Relaxed structures: TiSiC2

One point defect at a time was put into TiSiC2: Si-on-Ti antisite; C interstitial; Ti interstitial. The perfect cell has 28 atoms. Its lattice was held, and the atoms relaxed.

A neutral Si-on-Ti antisite in TiSiC2 (R3m), 28-atom cell, relaxed in PBE (GPAW):
{"group": "R3", "cell": {"a": 8.456, "c": 16.12}, "sites": [["C", "3a", 0, 0, 0.0028], ["C", "3a", 0, 0, 0.5056], ["C", "9b", 0.0446, 0.227, 0.1702], ["C", "9b", 0.0459, 0.2377, 0.6605], ["C", "9b", 0.1427, 0.7139, 0.9945], ["C", "9b", 0.1437, 0.715, 0.5077], ["Si", "3a", 0, 0, 0.1252], ["Si", "3a", 0, 0, 0.6247], ["Si", "9b", 0.0473, 0.2368, 0.2897], ["Si", "9b", 0.1436, 0.7146, 0.6265], ["Ti", "9b", 0.0482, 0.2383, 0.7909], ["Ti", "9b", 0.1425, 0.7149, 0.1239]]}

A neutral C interstitial in TiSiC2 (R3m), 28-atom cell, relaxed in PBE (GPAW):
29
Lattice="-3.1962 -3.6907 -5.3735 4.7944 -0.9227 -5.3735 1.5981 -4.6134 5.3735" pbc="T T T"
Ti 1.608 -6.449 -7.363
Ti 3.201 -3.618 -7.361
Ti -0.002 -3.669 -7.308
Si 3.235 -1.827 -5.359
C 1.62 -6.579 -5.302
C -3.116 -3.687 -5.257
C 3.164 -3.707 -5.208
C 0.038 -3.645 -5.231
Si 1.595 -4.761 -4.818
Si 3.213 -7.403 -4.68
Si -1.561 -4.548 -4.589
Ti 1.624 -2.777 -3.201
C 1.586 -4.777 -2.918
C -0.108 -1.794 -2.928
C 3.167 -7.425 -2.793
C 4.76 -4.58 -2.799
C -0.014 -7.41 -2.731
C -1.618 -4.577 -2.737
Ti 3.217 -5.558 -2.002
Ti -0.004 -5.52 -2.032
C 2.969 -1.968 -1.906
C 1.944 -2.57 -1.218
C -0.058 -5.473 0.045
C 3.167 -5.534 0.155
C 1.648 -2.737 0.167
Si 1.492 -6.374 0.563
Si -0.018 -3.673 0.713
Si 3.251 -3.73 0.796
Ti 1.548 -4.653 3.354

A neutral Ti interstitial in TiSiC2 (R3m), 28-atom cell, relaxed in PBE (GPAW):
29
Lattice="-3.1962 -3.6907 -5.3735 4.7944 -0.9227 -5.3735 1.5981 -4.6134 5.3735" pbc="T T T"
Ti 1.576 -6.448 -7.416
Ti -0.006 -3.681 -7.422
Ti 3.159 -3.626 -7.308
C 1.459 -6.496 -5.3
C -0.068 -3.673 -5.282
C 3.183 -9.155 -5.235
C 3.112 -3.666 -5.237
Si 1.567 -4.704 -4.784
Si 3.251 -1.798 -4.761
Si 3.121 -7.338 -4.7
Si -1.661 -4.554 -4.607
Ti 1.071 -2.509 -3.696
C 1.579 -4.444 -2.869
C 3.095 -1.905 -2.85
C 3.18 -7.345 -2.827
C -0.021 -7.365 -2.683
C 4.761 -4.642 -2.71
C -1.655 -4.502 -2.74
Ti -0.023 -5.437 -2.093
C 0.164 -1.925 -2.126
Ti 3.095 -5.529 -2.049
Ti 1.907 -2.883 -1.492
Si 1.41 -6.372 -0.237
C -0.17 -5.418 0.032
C 3.124 -5.516 0.136
C 1.52 -2.734 0.432
Si -0.094 -3.658 0.784
Si 3.136 -3.711 0.848
Ti 1.573 -4.601 3.457
